Computed properties of MgGe2Zn4O7 (R3m)

This crystal was built from MgCd2Zn4O7 (R3m; itself made from ZnO by substitution) by replacing Cd by Ge.

Structure relaxed by r2SCAN in a DFT program. Also run on that structure: the hybrid HSE06. Relaxed separately: PBEsol.

Computing times, on virtual CPUs of a shared AMD EPYC server
Method | k-points | One run
r2SCAN | 12×12×12 | 4.3 min on 2 CPUs
PBEsol | 12×12×12 | 4.5 min on 1 CPU
r2SCAN (second run) | 12×12×12 | 1.9 min on 2 CPUs
HSE03 | 7×7×7 | 45 s on 12 CPUs
HSE06 | 7×7×7 | 51 s on 12 CPUs
One run is the wall time to compute the 14-atom cell from scratch, at fixed geometry with those k-points, plus any analysis of its bands, orbitals and charges, which differs between methods.

A machine-learned potential finds that this structure, once disturbed, distorts and gains at least 47 meV per atom.

data_MgGe2Zn4O7
_symmetry_space_group_name_H-M 'R3m'
_symmetry_Int_Tables_number 160
_cell_length_a 3.239
_cell_length_b 3.239
_cell_length_c 59.947
_cell_angle_alpha 90
_cell_angle_beta 90
_cell_angle_gamma 120
loop_
_atom_site_label
_atom_site_fract_x
_atom_site_fract_y
_atom_site_fract_z
O1 0 0 0.6762
O2 0 0 0.3856
O3 0 0 0.1114
O4 0 0 0.8212
O5 0 0 0.5308
O6 0 0 0.2562
O7 0 0 0.9661
Mg1 0 0 0.7102
Zn1 0 0 0.0003
Zn2 0 0 0.1457
Zn3 0 0 0.8554
Zn4 0 0 0.2905
Ge1 0 0 0.4278
Ge2 0 0 0.5726

Property | Method and value
Band gap (eV) | r2SCAN gives 0.59, HSE06 gives 1.08, PBEsol gives 0.45
Formation energy (eV/atom) | r2SCAN gives −1.448, PBEsol gives −1.369
Volume per atom (Å³) | r2SCAN gives 12.97, PBEsol gives 12.84
Harmonic-mean electron mass (m_e) | r2SCAN gives 0.825
Harmonic-mean hole mass (m_e) | r2SCAN gives 3.53, PBEsol gives 2.81

In r2SCAN the gap is indirect; the valence edge is mainly O p and Ge s; the conduction edge is mainly Ge p and O p.

At 0 K, the machine-learned potential MACE-MPA-0 finds it unstable, with imaginary vibration at the zone centre (down to 36i cm⁻¹).